Relaxed structures: Zr4CN3

One point defect at a time was put into strained Zr4CN3: N vacancy (site 2 of 2); Zr vacancy (site 2 of 3); Zr vacancy (site 3 of 3). The perfect cell has 32 atoms. Its lattice was held, and the atoms relaxed.

Zr4CN3 (P4/mmm), under +2.4% of biaxial strain in the (001) plane, relaxed in PBEsol (VASP):
{"group": "P4/mmm", "cell": {"a": 4.691, "c": 4.546}, "sites": [["C", "1a", 0, 0, 0], ["N", "1c", 0.5, 0.5, 0], ["N", "2e", 0, 0.5, 0.5], ["Zr", "1b", 0, 0, 0.5], ["Zr", "1d", 0.5, 0.5, 0.5], ["Zr", "2f", 0, 0.5, 0]]}

A neutral N vacancy (site 2 of 2) in Zr4CN3 (P4/mmm), under +2.4% of biaxial strain in the (001) plane, 32-atom cell, relaxed in PBEsol (VASP):
{"group": "I4/mmm", "cell": {"a": 9.383, "c": 9.093}, "sites": [["C", "8h", 0.2492, 0.2492, 0.5], ["N", "2a", 0, 0, 0], ["N", "4c", 0, 0.5, 0], ["N", "16n", 0, 0.2495, 0.2508], ["Zr", "4d", 0, 0.5, 0.25], ["Zr", "4e", 0, 0, 0.2416], ["Zr", "8f", 0.25, 0.25, 0.25], ["Zr", "8i", 0, 0.2477, 0], ["Zr", "8j", 0, 0.262, 0.5]]}

A neutral Zr vacancy (site 2 of 3) in Zr4CN3 (P4/mmm), under +2.4% of biaxial strain in the (001) plane, 32-atom cell, relaxed in PBEsol (VASP):
{"group": "Immm", "cell": {"a": 9.093, "b": 9.383, "c": 9.383}, "sites": [["C", "4i", 0, 0, 0.2384], ["C", "4j", 0, 0.5, 0.2501], ["N", "4e", 0.2487, 0.5, 0.5], ["N", "4f", 0.2425, 0.5, 0], ["N", "4g", 0, 0.2511, 0], ["N", "4h", 0, 0.2619, 0.5], ["N", "8k", 0.25, 0.25, 0.25], ["Zr", "2a", 0, 0, 0], ["Zr", "2b", 0, 0.5, 0.5], ["Zr", "2d", 0, 0.5, 0], ["Zr", "8l", 0, 0.248, 0.2525], ["Zr", "8m", 0.2468, 0, 0.2547], ["Zr", "8n", 0.2455, 0.244, 0.5]]}

A neutral Zr vacancy (site 3 of 3) in Zr4CN3 (P4/mmm), under +2.4% of biaxial strain in the (001) plane, 32-atom cell, relaxed in PBEsol (VASP):
{"group": "I4/mmm", "cell": {"a": 9.383, "c": 9.093}, "sites": [["C", "4d", 0, 0.5, 0.25], ["C", "4e", 0, 0, 0.256], ["N", "8f", 0.25, 0.25, 0.25], ["N", "8i", 0, 0.262, 0], ["N", "8j", 0, 0.2513, 0.5], ["Zr", "2b", 0, 0, 0.5], ["Zr", "4c", 0, 0.5, 0], ["Zr", "8h", 0.2468, 0.2468, 0], ["Zr", "16n", 0, 0.2467, 0.2463]]}
